Relaxed structures: Ga3Al2As2Sb3

In Ga3Al2As2Sb3, every As atom was replaced by N or P. Each began in the structure of Ga3Al2As2Sb3, and the atoms and the lattice relaxed within its symmetry.

Ga3Al2P2Sb3 (R3m), held on the lattice of Ga3Al2As2Sb3, relaxed in PBE (VASP):
{"group": "R3m", "cell": {"a": 4.26, "c": 52.178}, "sites": [["Al", "3a", 0, 0, 0.6001], ["Al", "3a", 0, 0, 0.993], ["Ga", "3a", 0, 0, 0.2069], ["Ga", "3a", 0, 0, 0.3979], ["Ga", "3a", 0, 0, 0.8023], ["P", "3a", 0, 0, 0.2534], ["P", "3a", 0, 0, 0.6465], ["Sb", "3a", 0, 0, 0.0455], ["Sb", "3a", 0, 0, 0.4499], ["Sb", "3a", 0, 0, 0.8544]]}
